Relaxed structures: InGa4Sb5

In InGa4Sb5, every Ga atom was replaced by B or Al. Each began in the structure of InGa4Sb5, and the atoms and the lattice relaxed within its symmetry.

InB4Sb5 (R3m), unstable to distortion according to a learned potential, relaxed in PBEsol (VASP):
{"group": "R3m", "cell": {"a": 3.636, "c": 54.514}, "sites": [["B", "3a", 0, 0, 0.205], ["B", "3a", 0, 0, 0.5941], ["B", "3a", 0, 0, 0.8156], ["B", "3a", 0, 0, 0.9832], ["In", "3a", 0, 0, 0.3883], ["Sb", "3a", 0, 0, 0.1633], ["Sb", "3a", 0, 0, 0.3317], ["Sb", "3a", 0, 0, 0.5526], ["Sb", "3a", 0, 0, 0.7741], ["Sb", "3a", 0, 0, 0.942]]}

InB4Sb5 (R3m), unstable to distortion according to a learned potential, relaxed in PBE (CP2K):
{"group": "R3m", "cell": {"a": 3.692, "c": 55.647}, "sites": [["B", "3a", 0, 0, 0.0176], ["B", "3a", 0, 0, 0.1835], ["B", "3a", 0, 0, 0.4061], ["B", "3a", 0, 0, 0.7946], ["In", "3a", 0, 0, 0.6124], ["Sb", "3a", 0, 0, 0.0584], ["Sb", "3a", 0, 0, 0.2247], ["Sb", "3a", 0, 0, 0.4473], ["Sb", "3a", 0, 0, 0.6692], ["Sb", "3a", 0, 0, 0.8361]]}

InAl4Sb5 (R3m), relaxed in PBEsol (VASP):
{"group": "R3m", "cell": {"a": 4.411, "c": 54.023}, "sites": [["Al", "3a", 0, 0, 0.2006], ["Al", "3a", 0, 0, 0.5995], ["Al", "3a", 0, 0, 0.8019], ["Al", "3a", 0, 0, 0.9983], ["In", "3a", 0, 0, 0.3996], ["Sb", "3a", 0, 0, 0.1511], ["Sb", "3a", 0, 0, 0.3475], ["Sb", "3a", 0, 0, 0.55], ["Sb", "3a", 0, 0, 0.7526], ["Sb", "3a", 0, 0, 0.9488]]}

InAl4Sb5 (R3m), held on the lattice of InGa4Sb5, relaxed in PBEsol (VASP):
{"group": "R3m", "cell": {"a": 4.383, "c": 53.709}, "sites": [["Al", "3a", 0, 0, 0.0017], ["Al", "3a", 0, 0, 0.1981], ["Al", "3a", 0, 0, 0.4005], ["Al", "3a", 0, 0, 0.7994], ["In", "3a", 0, 0, 0.6005], ["Sb", "3a", 0, 0, 0.0512], ["Sb", "3a", 0, 0, 0.2473], ["Sb", "3a", 0, 0, 0.45], ["Sb", "3a", 0, 0, 0.6525], ["Sb", "3a", 0, 0, 0.8488]]}

InAl4Sb5 (R3m), held on the lattice of InGa4Sb5, relaxed in PBE (CP2K):
{"group": "R3m", "cell": {"a": 4.478, "c": 54.799}, "sites": [["Al", "3a", 0, 0, 0.0019], ["Al", "3a", 0, 0, 0.198], ["Al", "3a", 0, 0, 0.4006], ["Al", "3a", 0, 0, 0.7993], ["In", "3a", 0, 0, 0.6003], ["Sb", "3a", 0, 0, 0.0513], ["Sb", "3a", 0, 0, 0.2471], ["Sb", "3a", 0, 0, 0.45], ["Sb", "3a", 0, 0, 0.6527], ["Sb", "3a", 0, 0, 0.8487]]}
